Crystal record: LiSeS7 (Cm)

LiSeS7 was built from LiO8 (C2/m) by replacing O by Se, then replacing 87.5% of the Se by S in an ordered pattern.

rVV10: plane-wave DFT (our DFT code), gave the structure
HSE06+D3(BJ): hybrid DFT (our DFT code), relaxed for itself
r2SCAN+D3(BJ): meta-GGA DFT (our DFT code), relaxed for itself

Computing times, on virtual CPUs of a shared AMD EPYC server
Method | k-points | One run
rVV10 (our DFT code) | 5×5×6 | 39 s on 1 CPU
r2SCAN+D3(BJ) (our DFT code) | 5×5×6 | 35 s on 1 CPU
HSE06+D3(BJ) (our DFT code) | 5×5×6 | 2 min on 2 CPUs
HSE06+D3(BJ) (VASP) | 6×6×6 | not given
One run is the wall time to compute the 9-atom cell from scratch, at fixed geometry with those k-points, plus any analysis of its bands, orbitals and charges, which differs between methods. HSE06+D3(BJ) (VASP) takes its exact exchange from every second k-point along each axis.

The formation energy's elemental references include the S8 molecule. HSE06+D3(BJ) (our DFT code): In tests on layered crystals, this functional made a layer's own lattice about 1% too small, and put the layers about 3% too close. HSE06+D3(BJ) tends to make a metal's bands too wide and its moments too large, so a GGA is often nearer to measurement. The density of states is a broadened average over interpolated bands, and can be 20% or more from the value at the Fermi level itself. The geometry comes from the rVV10 functional, which tends to make lattice constants too large, by up to about 3%.

The crystal is monoclinic (Cm). Its primitive cell in POSCAR format:
LiSeS7
1.0
5.2287 -3.8921 -0.0112
5.2287 3.8921 -0.0112
-2.1174 0 4.8465
Li S Se
1 7 1
Direct
0.9988 0.9988 0.9975
0.2639 0.2639 0.3027
0.7421 0.7421 0.7092
0.3377 0.3377 0.6995
0.8085 0.277 0.7023
0.1906 0.7198 0.3029
0.7198 0.1906 0.3029
0.277 0.8085 0.7023
0.6615 0.6615 0.2806

At 0 K, rVV10 finds a vibration that is very soft or unstable.

Formation energy (eV/atom): rVV10 gives −0.267, HSE06+D3(BJ) gives −0.171, r2SCAN+D3(BJ) gives −0.217
Volume per atom (Å³): rVV10 gives 21.90, HSE06+D3(BJ) gives 19.89, r2SCAN+D3(BJ) gives 21.10
Density of states within 0.4 eV of E_F (states/eV per atom): rVV10 gives 0.27, HSE06+D3(BJ) gives 0.20, r2SCAN+D3(BJ) gives 0.25

It has no band gap in rVV10, and the states at the Fermi level are mainly S p. It has none in HSE06+D3(BJ) either. Local-orbital LDA in the program SIESTA disagrees on the formation energy, giving −0.397 eV/atom.